Relaxed structures: RuCoAl2

In RuCoAl2, every Al atom was replaced by Si or Ga. Each began in the structure of RuCoAl2, and the atoms and the lattice relaxed within its symmetry.

RuCoGa2 (P4/mmm), relaxed in PBEsol (VASP):
{"group": "P4/mmm", "cell": {"a": 2.931, "c": 5.801}, "sites": [["Co", "1d", 0.5, 0.5, 0.5], ["Ga", "2g", 0, 0, 0.2606], ["Ru", "1c", 0.5, 0.5, 0]]}

RuCoGa2 (P4/mmm), relaxed in PBE (GPAW):
{"group": "P4/mmm", "cell": {"a": 2.977, "c": 5.884}, "sites": [["Co", "1d", 0.5, 0.5, 0.5], ["Ga", "2g", 0, 0, 0.2583], ["Ru", "1c", 0.5, 0.5, 0]]}

RuCoSi2 (P4/mmm), held on the lattice of RuCoAl2, relaxed in PBEsol (VASP):
{"group": "P4/mmm", "cell": {"a": 2.914, "c": 5.793}, "sites": [["Co", "1d", 0.5, 0.5, 0.5], ["Ru", "1c", 0.5, 0.5, 0], ["Si", "2g", 0, 0, 0.2639]]}

RuCoSi2 (P4/mmm), held on the lattice of RuCoAl2, relaxed in PBE (GPAW):
{"group": "P4/mmm", "cell": {"a": 2.946, "c": 5.857}, "sites": [["Co", "1d", 0.5, 0.5, 0.5], ["Ru", "1c", 0.5, 0.5, 0], ["Si", "2g", 0, 0, 0.2635]]}
